Relaxed structures: TaWS2Se2

Biaxial strain was applied to TaWS2Se2 in the (0001) plane. Positive strain is tensile. The atoms and the rest of the lattice relaxed, so that the only stress is the imposed one.

TaWS2Se2 (P3m1), relaxed in PBE+D3(BJ) (VASP):
{"group": "P3m1", "cell": {"a": 3.287, "c": 24.767}, "sites": [["S", "1a", 0, 0, 0.4456], ["S", "1a", 0, 0, 0.8025], ["S", "1c", "2/3", "1/3", 0.5627], ["S", "1c", "2/3", "1/3", 0.6861], ["Se", "1a", 0, 0, 0.3161], ["Se", "1a", 0, 0, 0.9356], ["Se", "1c", "2/3", "1/3", 0.056], ["Se", "1c", "2/3", "1/3", 0.1958], ["Ta", "1a", 0, 0, 0.1258], ["Ta", "1c", "2/3", "1/3", 0.8649], ["W", "1a", 0, 0, 0.6243], ["W", "1c", "2/3", "1/3", 0.3846]]}

TaWS2Se2 (P3m1), +0.5% biaxial strain in the (0001) plane, relaxed in PBE+D3(BJ) (VASP):
{"group": "P3m1", "cell": {"a": 3.303, "c": 24.735}, "sites": [["S", "1a", 0, 0, 0.4455], ["S", "1a", 0, 0, 0.8027], ["S", "1c", "2/3", "1/3", 0.5628], ["S", "1c", "2/3", "1/3", 0.6859], ["Se", "1a", 0, 0, 0.3163], ["Se", "1a", 0, 0, 0.9355], ["Se", "1c", "2/3", "1/3", 0.0562], ["Se", "1c", "2/3", "1/3", 0.1956], ["Ta", "1a", 0, 0, 0.1258], ["Ta", "1c", "2/3", "1/3", 0.8649], ["W", "1a", 0, 0, 0.6243], ["W", "1c", "2/3", "1/3", 0.3846]]}

TaWS2Se2 (P3m1), +1% biaxial strain in the (0001) plane, relaxed in PBE+D3(BJ) (VASP):
{"group": "P3m1", "cell": {"a": 3.32, "c": 24.704}, "sites": [["S", "1a", 0, 0, 0.4453], ["S", "1a", 0, 0, 0.8028], ["S", "1c", "2/3", "1/3", 0.5629], ["S", "1c", "2/3", "1/3", 0.6857], ["Se", "1a", 0, 0, 0.3164], ["Se", "1a", 0, 0, 0.9354], ["Se", "1c", "2/3", "1/3", 0.0563], ["Se", "1c", "2/3", "1/3", 0.1955], ["Ta", "1a", 0, 0, 0.1258], ["Ta", "1c", "2/3", "1/3", 0.8649], ["W", "1a", 0, 0, 0.6242], ["W", "1c", "2/3", "1/3", 0.3847]]}

TaWS2Se2 (P3m1), +1.5% biaxial strain in the (0001) plane, relaxed in PBE+D3(BJ) (VASP):
{"group": "P3m1", "cell": {"a": 3.336, "c": 24.675}, "sites": [["S", "1a", 0, 0, 0.4451], ["S", "1a", 0, 0, 0.803], ["S", "1c", "2/3", "1/3", 0.563], ["S", "1c", "2/3", "1/3", 0.6856], ["Se", "1a", 0, 0, 0.3165], ["Se", "1a", 0, 0, 0.9352], ["Se", "1c", "2/3", "1/3", 0.0565], ["Se", "1c", "2/3", "1/3", 0.1954], ["Ta", "1a", 0, 0, 0.1258], ["Ta", "1c", "2/3", "1/3", 0.8649], ["W", "1a", 0, 0, 0.6242], ["W", "1c", "2/3", "1/3", 0.3846]]}

TaWS2Se2 (P3m1), +1.5% biaxial strain in the (0001) plane, other dimensions held, relaxed in PBE+D3(BJ) (VASP):
{"group": "P3m1", "cell": {"a": 3.336, "c": 24.765}, "sites": [["S", "1a", 0, 0, 0.4449], ["S", "1a", 0, 0, 0.8033], ["S", "1c", "2/3", "1/3", 0.5631], ["S", "1c", "2/3", "1/3", 0.6854], ["Se", "1a", 0, 0, 0.3167], ["Se", "1a", 0, 0, 0.9351], ["Se", "1c", "2/3", "1/3", 0.0568], ["Se", "1c", "2/3", "1/3", 0.1952], ["Ta", "1a", 0, 0, 0.1259], ["Ta", "1c", "2/3", "1/3", 0.865], ["W", "1a", 0, 0, 0.6242], ["W", "1c", "2/3", "1/3", 0.3846]]}
